Relaxed structures: U2O2Te

Films of U2O2Te with (101) faces were cut to different thicknesses. Each has the bulk's composition, and bare surfaces. The in-plane lattice was held at the bulk's, and all atoms relaxed.

U2O2Te (I4/mmm), spin-polarized, relaxed in PBEsol:
{"group": "I4/mmm", "cell": {"a": 3.878, "c": 12.154}, "sites": [["O", "4d", 0, 0.5, 0.25], ["Te", "2a", 0, 0, 0], ["U", "4e", 0, 0, 0.3508]]}

The (101) surface of U2O2Te (I4/mmm), 3.7 Å film, spin-polarized, relaxed in PBEsol:
5
Lattice="3.8779 0 0 -1.9389 6.3791 0 0 0 15.5921" pbc="T T F"
O 1.939 4.301 6.734
U 0 5.414 6.928
Te 0 1.179 7.796
U 1.939 3.323 8.664
O 0 4.435 8.858

The (101) surface of U2O2Te (I4/mmm), 7.4 Å film, spin-polarized, relaxed in PBEsol:
10
Lattice="3.8779 0 0 -1.9389 6.3791 0 0 0 19.2864" pbc="T T F"
U 0 5.32 6.749
O 1.939 4.293 6.821
Te 0 1.205 7.791
O 0 4.65 8.771
U 1.939 3.436 9.037
U 1.939 0.1 10.249
O 1.939 5.265 10.516
Te 0 2.331 11.495
U 1.939 4.595 12.537
O 0 5.622 12.465

The (101) surface of U2O2Te (I4/mmm), 11.1 Å film, spin-polarized, relaxed in PBEsol:
15
Lattice="3.8779 0 0 -1.9389 6.3791 0 0 0 22.9807" pbc="T T F"
U 0 5.325 6.735
O 1.939 4.3 6.826
Te 0 1.215 7.791
O 0 4.641 8.762
U 1.939 3.476 9.06
U 1.939 0.074 10.219
O 1.939 5.233 10.562
Te 0 2.357 11.49
O 0 5.861 12.419
U 1.939 4.64 12.762
U 1.939 1.239 13.921
O 0 0.074 14.219
Te 0 3.499 15.189
O 1.939 0.414 16.154
U 1.939 5.769 16.245
